Relaxed structures: SrHF

Biaxial strain was applied to SrHF in the (001) plane. Positive strain is tensile. The atoms and the rest of the lattice relaxed, so that the only stress is the imposed one.

SrHF (F-43m), -1.5% biaxial strain in the (001) plane, relaxed in PBEsol (VASP):
{"group": "I-4m2", "cell": {"a": 4.02, "c": 5.833}, "sites": [["F", "2d", 0, 0.5, 0.75], ["H", "2c", 0, 0.5, 0.25], ["Sr", "2a", 0, 0, 0]]}

SrHF (F-43m), -0.75% biaxial strain in the (001) plane, relaxed in PBEsol (VASP):
{"group": "I-4m2", "cell": {"a": 4.051, "c": 5.802}, "sites": [["F", "2d", 0, 0.5, 0.75], ["H", "2c", 0, 0.5, 0.25], ["Sr", "2a", 0, 0, 0]]}

SrHF (F-43m), +0.75% biaxial strain in the (001) plane, relaxed in PBEsol (VASP):
{"group": "I-4m2", "cell": {"a": 4.112, "c": 5.742}, "sites": [["F", "2d", 0, 0.5, 0.75], ["H", "2c", 0, 0.5, 0.25], ["Sr", "2a", 0, 0, 0]]}

SrHF (F-43m), +1.5% biaxial strain in the (001) plane, relaxed in PBEsol (VASP):
{"group": "I-4m2", "cell": {"a": 4.142, "c": 5.714}, "sites": [["F", "2d", 0, 0.5, 0.75], ["H", "2c", 0, 0.5, 0.25], ["Sr", "2a", 0, 0, 0]]}

SrHF (F-43m), +1.5% biaxial strain in the (001) plane, other dimensions held, relaxed in PBEsol (VASP):
{"group": "I-4m2", "cell": {"a": 4.142, "c": 5.772}, "sites": [["F", "2d", 0, 0.5, 0.75], ["H", "2c", 0, 0.5, 0.25], ["Sr", "2a", 0, 0, 0]]}
